Relaxed structures: MnS

One point defect at a time was put into MnS: S vacancy; Mn vacancy. The perfect cell has 28 atoms. Its lattice was held, and the atoms relaxed.

A neutral S vacancy in MnS (R-3m), 28-atom cell, spin-polarized, relaxed in PBE (GPAW):
{"group": "R3", "cell": {"a": 9.637, "c": 17.637}, "sites": [["Mn", "3a", 0, 0, 0.1509], ["Mn", "3a", 0, 0, 0.6496], ["Mn", "9b", 0.0515, 0.2551, 0.3078], ["Mn", "9b", 0.0527, 0.2482, 0.8198], ["Mn", "9b", 0.1435, 0.7194, 0.643], ["Mn", "9b", 0.1827, 0.7065, 0.1159], ["S", "3a", 0, 0, 0.8949], ["S", "9b", 0.0465, 0.2384, 0.0627], ["S", "9b", 0.0477, 0.2279, 0.5563], ["S", "9b", 0.1419, 0.7193, 0.3958], ["S", "9b", 0.1538, 0.7216, 0.9027]]}
